Relaxed structures: TaMo3S7Se

In TaMo3S7Se, one Se atom in 4 was replaced by P, Cl or As. All runs used one cell of 48 atoms, in which the atoms and the lattice relaxed.

P substituting for Se in TaMo3S7Se (P3m1), 1 in 4, relaxed in r2SCAN+D3(BJ):
{"group": "P3m1", "cell": {"a": 6.453, "c": 24.592}, "sites": [["Mo", "1a", 0, 0, 0.6262], ["Mo", "1b", "1/3", "2/3", 0.3733], ["Mo", "1b", "1/3", "2/3", 0.8746], ["Mo", "3d", 0.3291, 0.1646, 0.3728], ["Mo", "3d", "1/3", "1/6", 0.8746], ["Mo", "3d", 0.5001, 0.0002, 0.6259], ["P", "1a", 0, 0, 0.4357], ["S", "1a", 0, 0, 0.3101], ["S", "1a", 0, 0, 0.8122], ["S", "1a", 0, 0, 0.937], ["S", "1b", "1/3", "2/3", 0.0602], ["S", "1b", "1/3", "2/3", 0.1889], ["S", "1b", "1/3", "2/3", 0.5637], ["S", "1b", "1/3", "2/3", 0.6883], ["S", "3d", 0, 0.5, 0.8122], ["S", "3d", 0.0028, 0.5014, 0.3117], ["S", "3d", 0.3319, 0.1659, 0.5635], ["S", "3d", 0.3333, 0.1667, 0.0603], ["S", "3d", 0.3334, 0.1667, 0.1889], ["S", "3d", 0.3337, 0.1669, 0.6884], ["S", "3d", 0.5, 0, 0.937], ["Se", "3d", 0.5004, 0.0008, 0.4416], ["Ta", "1a", 0, 0, 0.1247], ["Ta", "3d", 0, 0.5, 0.1247]]}

P substituting for Se in TaMo3S7Se (P3m1), 1 in 4, relaxed in rVV10:
{"group": "P3m1", "cell": {"a": 6.544, "c": 24.795}, "sites": [["Mo", "1a", 0, 0, 0.6268], ["Mo", "1b", "1/3", "2/3", 0.3728], ["Mo", "1b", "1/3", "2/3", 0.8747], ["Mo", "3d", 0.3287, 0.1644, 0.3723], ["Mo", "3d", 0.3333, "1/6", 0.8747], ["Mo", "3d", 0.5001, 0.0002, 0.6265], ["P", "1a", 0, 0, 0.4359], ["S", "1a", 0, 0, 0.3092], ["S", "1a", 0, 0, 0.8119], ["S", "1a", 0, 0, 0.9375], ["S", "1b", "1/3", "2/3", 0.0595], ["S", "1b", "1/3", "2/3", 0.189], ["S", "1b", "1/3", "2/3", 0.5639], ["S", "1b", "1/3", "2/3", 0.6893], ["S", "3d", 0, 0.5, 0.8119], ["S", "3d", 0.0026, 0.5013, 0.3108], ["S", "3d", 0.3319, 0.166, 0.5637], ["S", "3d", 0.3333, 0.1667, 0.0595], ["S", "3d", 0.3334, 0.1667, 0.189], ["S", "3d", 0.3337, 0.1669, 0.6895], ["S", "3d", 0.5, 0, 0.9376], ["Se", "3d", 0.5004, 0.0008, 0.442], ["Ta", "1a", 0, 0, 0.1243], ["Ta", "3d", 0.0001, 0.5, 0.1243]]}

P substituting for Se in TaMo3S7Se (P3m1), 1 in 4, relaxed in HSE06+D3(BJ):
{"group": "P3m1", "cell": {"a": 6.339, "c": 23.708}, "sites": [["Mo", "1a", 0, 0, 0.6257], ["Mo", "1b", "1/3", "2/3", 0.3738], ["Mo", "1b", "1/3", "2/3", 0.8745], ["Mo", "3d", 0.33, 0.165, 0.3734], ["Mo", "3d", 0.3333, 0.1667, 0.8745], ["Mo", "3d", 0.5002, 0.0003, 0.6251], ["P", "1a", 0, 0, 0.4387], ["S", "1a", 0, 0, 0.3088], ["S", "1a", 0, 0, 0.8099], ["S", "1a", 0, 0, 0.939], ["S", "1b", "1/3", "2/3", 0.0579], ["S", "1b", "1/3", "2/3", 0.1918], ["S", "1b", "1/3", "2/3", 0.5609], ["S", "1b", "1/3", "2/3", 0.6897], ["S", "3d", 0, 0.5, 0.8099], ["S", "3d", 0.0027, 0.5013, 0.3099], ["S", "3d", 0.3308, 0.1654, 0.5607], ["S", "3d", 0.3332, 0.1666, 0.0578], ["S", "3d", 0.3333, 0.1666, 0.1919], ["S", "3d", 0.3341, 0.167, 0.6899], ["S", "3d", 0.5, 0, 0.939], ["Se", "3d", 0.5004, 0.0009, 0.4443], ["Ta", "1a", 0, 0, 0.125], ["Ta", "3d", 0.5002, 0.0004, 0.1249]]}

Cl substituting for Se in TaMo3S7Se (P3m1), 1 in 4, relaxed in r2SCAN+D3(BJ):
{"group": "P3m1", "cell": {"a": 6.443, "c": 24.646}, "sites": [["Cl", "1a", 0, 0, 0.4378], ["Mo", "1a", 0, 0, 0.6271], ["Mo", "1b", "1/3", "2/3", 0.3707], ["Mo", "1b", "1/3", "2/3", 0.8753], ["Mo", "3d", 0, 0.5, 0.627], ["Mo", "3d", 0.3333, 0.1667, 0.8753], ["Mo", "3d", 0.3356, 0.1678, 0.371], ["S", "1a", 0, 0, 0.3095], ["S", "1a", 0, 0, 0.813], ["S", "1a", 0, 0, 0.9377], ["S", "1b", "1/3", "2/3", 0.0601], ["S", "1b", "1/3", "2/3", 0.1889], ["S", "1b", "1/3", "2/3", 0.5648], ["S", "1b", "1/3", "2/3", 0.6895], ["S", "3d", 0.333, 0.1665, 0.5647], ["S", "3d", 0.3334, 0.1667, 0.6895], ["S", "3d", 0.3336, 0.1668, 0.1886], ["S", "3d", 0.3336, 0.1668, 0.0604], ["S", "3d", 0.5, 0, 0.813], ["S", "3d", 0.5, 0, 0.9377], ["S", "3d", 0.502, 0.0039, 0.3089], ["Se", "3d", 0.0012, 0.5006, 0.4398], ["Ta", "1a", 0, 0, 0.1244], ["Ta", "3d", 0.0011, 0.5005, 0.1244]]}

Cl substituting for Se in TaMo3S7Se (P3m1), 1 in 4, relaxed in rVV10:
{"group": "P3m1", "cell": {"a": 6.533, "c": 24.835}, "sites": [["Cl", "1a", 0, 0, 0.4391], ["Mo", "1a", 0, 0, 0.6274], ["Mo", "1b", "1/3", "2/3", 0.3706], ["Mo", "1b", "1/3", "2/3", 0.8751], ["Mo", "3d", 0.0001, 0.5, 0.6273], ["Mo", "3d", 0.3333, 0.1667, 0.8751], ["Mo", "3d", 0.3343, 0.1672, 0.371], ["S", "1a", 0, 0, 0.309], ["S", "1a", 0, 0, 0.8124], ["S", "1a", 0, 0, 0.938], ["S", "1b", "1/3", "2/3", 0.0595], ["S", "1b", "1/3", "2/3", 0.1889], ["S", "1b", "1/3", "2/3", 0.5646], ["S", "1b", "1/3", "2/3", 0.6903], ["S", "3d", 0, 0.5, 0.938], ["S", "3d", 0.333, 0.1665, 0.5645], ["S", "3d", 0.3333, 0.1667, 0.1888], ["S", "3d", 0.3334, 0.1667, 0.6902], ["S", "3d", 0.3334, 0.1667, 0.0595], ["S", "3d", 0.5, 0, 0.8124], ["S", "3d", 0.5021, 0.0043, 0.3085], ["Se", "3d", 0.0013, 0.5006, 0.4408], ["Ta", "1a", 0, 0, 0.124], ["Ta", "3d", 0.0002, 0.5001, 0.1241]]}

As substituting for Se in TaMo3S7Se (P3m1), 1 in 4, relaxed in r2SCAN+D3(BJ):
{"group": "P3m1", "cell": {"a": 6.456, "c": 24.637}, "sites": [["As", "1a", 0, 0, 0.4414], ["Mo", "1a", 0, 0, 0.6269], ["Mo", "1b", "1/3", "2/3", 0.3716], ["Mo", "1b", "1/3", "2/3", 0.875], ["Mo", "3d", 0.3307, 0.1654, 0.3711], ["Mo", "3d", 0.3333, 0.1667, 0.875], ["Mo", "3d", 0.5001, 0.0001, 0.6268], ["S", "1a", 0, 0, 0.3098], ["S", "1a", 0, 0, 0.8127], ["S", "1a", 0, 0, 0.9373], ["S", "1b", "1/3", "2/3", 0.06], ["S", "1b", "1/3", "2/3", 0.1885], ["S", "1b", "1/3", "2/3", 0.5646], ["S", "1b", "1/3", "2/3", 0.689], ["S", "3d", 0, 0.5, 0.8127], ["S", "3d", 0.002, 0.501, 0.3102], ["S", "3d", 0.3327, 0.1664, 0.5645], ["S", "3d", 0.3334, 0.1667, 0.0601], ["S", "3d", 0.3335, 0.1667, 0.6891], ["S", "3d", 0.3335, 0.1667, 0.1885], ["S", "3d", 0.5, 0, 0.9373], ["Se", "3d", 0.5003, 0.0006, 0.4399], ["Ta", "1a", 0, 0, 0.1244], ["Ta", "3d", 0.0005, 0.5002, 0.1244]]}

As substituting for Se in TaMo3S7Se (P3m1), 1 in 4, relaxed in rVV10:
{"group": "P3m1", "cell": {"a": 6.547, "c": 24.844}, "sites": [["As", "1a", 0, 0, 0.4424], ["Mo", "1a", 0, 0, 0.6275], ["Mo", "1b", "1/3", "2/3", 0.371], ["Mo", "1b", "1/3", "2/3", 0.8751], ["Mo", "3d", 0.33, 0.165, 0.3705], ["Mo", "3d", 0.3333, 0.1667, 0.8751], ["Mo", "3d", 0.5001, 0.0001, 0.6275], ["S", "1a", 0, 0, 0.3087], ["S", "1a", 0, 0, 0.8124], ["S", "1a", 0, 0, 0.9378], ["S", "1b", "1/3", "2/3", 0.0592], ["S", "1b", "1/3", "2/3", 0.1885], ["S", "1b", "1/3", "2/3", 0.5648], ["S", "1b", "1/3", "2/3", 0.6902], ["S", "3d", 0.0016, 0.5008, 0.3093], ["S", "3d", 0.3329, 0.1664, 0.5648], ["S", "3d", 0.3334, 0.1667, 0.0593], ["S", "3d", 0.3334, 0.1667, 0.6902], ["S", "3d", 0.3335, 0.1667, 0.1885], ["S", "3d", 0.5, 0, 0.8124], ["S", "3d", 0.5, 0, 0.9378], ["Se", "3d", 0.5002, 0.0005, 0.4402], ["Ta", "1a", 0, 0, 0.1239], ["Ta", "3d", 0.0002, 0.5001, 0.1239]]}

As substituting for Se in TaMo3S7Se (P3m1), 1 in 4, relaxed in HSE06+D3(BJ):
{"group": "P3m1", "cell": {"a": 6.342, "c": 23.727}, "sites": [["As", "1a", 0, 0, 0.4446], ["Mo", "1a", 0, 0, 0.626], ["Mo", "1b", "1/3", "2/3", 0.3725], ["Mo", "1b", "1/3", "2/3", 0.8748], ["Mo", "3d", 0.3317, 0.1659, 0.372], ["Mo", "3d", 0.3333, "1/6", 0.8748], ["Mo", "3d", 0.5001, 0.0002, 0.6257], ["S", "1a", 0, 0, 0.3085], ["S", "1a", 0, 0, 0.8103], ["S", "1a", 0, 0, 0.9393], ["S", "1b", "1/3", "2/3", 0.0577], ["S", "1b", "1/3", "2/3", 0.1916], ["S", "1b", "1/3", "2/3", 0.5614], ["S", "1b", "1/3", "2/3", 0.6902], ["S", "3d", 0, 0.5, 0.8103], ["S", "3d", 0.0021, 0.5011, 0.3087], ["S", "3d", 0.3319, 0.166, 0.5613], ["S", "3d", 0.3333, 0.1667, 0.0578], ["S", "3d", 0.3334, 0.1667, 0.1916], ["S", "3d", 0.3337, 0.1669, 0.6903], ["S", "3d", 0.5, 0, 0.9393], ["Se", "3d", 0.5004, 0.0007, 0.4431], ["Ta", "1a", 0, 0, 0.1248], ["Ta", "3d", 0.0001, 0.5001, 0.1248]]}
